Crystal record: Ag6S2HCl (C2)

Ag6S2HCl was built from Li6S2HI (C2; itself made from Ag3SI by substitution) by replacing I by Cl, then replacing Li by Ag.

Structure relaxed by PBEsol in the program GPAW. Also run on that structure: the hybrid HSE06@PBE (GPAW). Relaxed separately: the machine-learned potential PET-OMat-S.

Computing times, on virtual CPUs of a shared server
Method | k-points | One run
PBEsol (GPAW) | 6×6×3 | 3.3 min on 2 CPUs
TPSS (Quantum ESPRESSO) | 6×6×3 | not given
HSE06@PBE (GPAW) | 3×3×2 | 3.1 min on 2 CPUs
PET-OMat-S | n/a | under 1 s on 1 CPU
One run is the wall time to compute the 10-atom cell from scratch, at fixed geometry with those k-points, plus any analysis of its bands, orbitals and charges, which differs between methods.

The HSE06@PBE k-mesh misses a band edge, which was reached by a step of 0.12 eV along the PBEsol bands. The formation energy's elemental references include the S8 molecule.

Method | Band gap (eV) | Formation energy (eV/atom) | Volume per atom (Å³) | Harmonic-mean electron mass (m_e)
PBEsol | 0.89 | −0.052 | 18.55 | 0.309
HSE06@PBE | 1.86 | n/a | n/a | n/a
PET-OMat-S | n/a | −0.097 | 20.12 | n/a

In PBEsol the gap is indirect; the valence edge is mainly Ag d and S p; the conduction edge is mainly Ag s and Ag d. mBJ in the program VASP has no result, as it failed a test of convergence.

At 0 K, PET-OMat-S finds it unstable, with imaginary vibration at the zone centre (down to 195i cm⁻¹).

data_Ag6S2HCl
_symmetry_space_group_name_H-M 'C2'
_symmetry_Int_Tables_number 5
_cell_length_a 6.842
_cell_length_b 6.459
_cell_length_c 8.414
_cell_angle_alpha 90
_cell_angle_beta 93.99
_cell_angle_gamma 90
loop_
_atom_site_label
_atom_site_fract_x
_atom_site_fract_y
_atom_site_fract_z
H1 0 0.4591 0.5
Ag1 0.2198 0.2733 0.1983
Ag2 0 0.965 0
Ag3 0.1659 0.3731 0.667
Ag4 0 0.7318 0.5
S1 0.0164 0.0153 0.7163
Cl1 0 0.5205 0